Relaxed structures: Mn2PCl

Hydrostatic pressure was applied to Mn2PCl. The atoms and the lattice relaxed at each pressure.

Mn2PCl (R-3m), spin-polarized, unstable to distortion according to a learned potential, relaxed in PBE (GPAW):
{"group": "R-3m", "cell": {"a": 3.704, "c": 18.028}, "sites": [["Cl", "3b", 0, 0, 0.5], ["Mn", "6c", 0, 0, 0.2744], ["P", "3a", 0, 0, 0]]}

Mn2PCl (R-3m), at 1.5 GPa, spin-polarized, relaxed in PBE (GPAW):
{"group": "R-3m", "cell": {"a": 3.675, "c": 17.854}, "sites": [["Cl", "3b", 0, 0, 0.5], ["Mn", "6c", 0, 0, 0.2739], ["P", "3a", 0, 0, 0]]}

Mn2PCl (R-3m), at 3 GPa, spin-polarized, relaxed in PBE (GPAW):
{"group": "R-3m", "cell": {"a": 3.647, "c": 17.691}, "sites": [["Cl", "3b", 0, 0, 0.5], ["Mn", "6c", 0, 0, 0.2735], ["P", "3a", 0, 0, 0]]}

Mn2PCl (R-3m), at 4.5 GPa, spin-polarized, relaxed in PBE (GPAW):
{"group": "R-3m", "cell": {"a": 3.622, "c": 17.546}, "sites": [["Cl", "3b", 0, 0, 0.5], ["Mn", "6c", 0, 0, 0.2732], ["P", "3a", 0, 0, 0]]}

Mn2PCl (R-3m), at 6 GPa, spin-polarized, relaxed in PBE (GPAW):
{"group": "R-3m", "cell": {"a": 3.595, "c": 17.443}, "sites": [["Cl", "3b", 0, 0, 0.5], ["Mn", "6c", 0, 0, 0.2728], ["P", "3a", 0, 0, 0]]}
